Relaxed structures: GaAl2NAs2

In GaAl2NAs2, a fraction x of the N atoms was replaced by P. Every composition used one cell of 12 atoms with 2 of these sites, and the atoms and the lattice relaxed.

Ga2Al4PNAs4 (Cm), relaxed in PBEsol:
{"group": "Cm", "cell": {"a": 6.619, "b": 11.525, "c": 6.613, "beta": 108.96}, "sites": [["Al", "4b", 0.4815, 0.363, 0.5174], ["Al", "4b", 0.4986, 0.1638, 0.0052], ["As", "4b", 0.373, 0.1696, 0.62], ["As", "4b", 0.3798, 0.3404, 0.1287], ["Ga", "2a", 0.0443, 0.5, 0.5101], ["Ga", "2a", 0.4897, 0.5, 0.951], ["N", "2a", 0.3785, 0.5, 0.6206], ["P", "2a", 0.3716, 0, 0.1259]]}
